YZr2Au (P4mm)

YZr2Au was built from YZr2Ni (P4mm) by replacing Ni by Au.

How was it computed?
r2SCAN: meta-GGA DFT (our DFT code), gave the structure
PBEsol: plane-wave DFT (our DFT code), relaxed for itself

Computing times, on virtual CPUs of a shared AMD EPYC server
Method | k-points | One run
r2SCAN (our DFT code) | 11×11×5 | 46 s on 1 CPU
PBEsol (our DFT code) | 11×11×5 | 26 s on 1 CPU
SCAN (VASP) | 11×11×5 | not given
MS-PBEl (VASP) | 11×11×5 | not given
HSE06 (our DFT code) | 9×9×4 | 85 s on 2 CPUs
HISS+SOC (our DFT code) | 9×9×4 | 2.6 min on 8 CPUs
One run is the wall time to compute the 4-atom cell from scratch, at fixed geometry with those k-points, plus any analysis of its bands, orbitals and charges, which differs between methods.

The plasma energy is the unscreened one, from the bands' slopes on the Fermi surface, which was sampled on a fine grid of its own, and not on the k-mesh. It is not the plasmon's energy, which is shifted by transitions between bands. Among metals that have been measured, Drude fits to optical data mostly come within 10% of such values for simple and noble metals. They are up to about 40% lower for transition metals and their compounds, and lower still for strongly correlated ones. The mean over directions is a root mean square, and can be far from the value in any one direction: here the values in the basal plane and along c differ by a factor of up to 1.6. Spin-orbit coupling can matter with Au: in tests on metals with 5d elements, it lowered the plasma energy by 5% typically and 17% at most. The resistivity is only the part that phonons cause in a perfect, ordered crystal, by the Boltzmann equation with harmonic phonons and no thermal expansion. In tests, half of 74 compounds measured 1.1 to 2 times r2SCAN's value, or 1.2 to 2.1 times PBEsol's, in part from their defects. A quarter measured more, carbides often several times as much, and a few about a third less than was computed. Spin-orbit coupling is left out, and can matter with Au: in tests with Ta, W, Re, Ir and Pt, leaving it out put the resistivity 4 to 36% low. With a mean free path under about 3 nm a real metal's resistivity begins to saturate. That is left out, and may be why PBEsol puts titanium's and vanadium's about 25% high. The mean over directions is the inverse of the mean conductivity, and is near a polycrystal's value.

What does the calculation predict?
Property | r2SCAN | PBEsol
Formation energy (eV/atom) | −0.352 | −0.334
Volume per atom (Å³) | 23.65 | 22.55
Resistivity from phonons at 300 K (mean over directions), in μΩ cm | n/a | 98.5
Drude plasma energy (mean over directions), in eV | 3.07 | 3.45

It has no band gap in r2SCAN, and the states at the Fermi level are mainly Zr d and Y d. It has none in HSE06 or HISS+SOC either.

What is known of its stability?
At 0 K, r2SCAN finds an imaginary vibration in a supercell of 128 atoms, which may only come from too few k-points, though PBEsol finds no imaginary vibration in a supercell of 128 atoms.

Where are the atoms?
The crystal is tetragonal (P4mm). Its primitive cell in extended XYZ format, in Å:
4
Lattice="3.3463 0 0 0 3.3463 0 0 0 8.4487" pbc="T T T"
Au 1.673 1.673 1.935
Y 0 0 8.323
Zr 0 0 3.651
Zr 1.673 1.673 5.703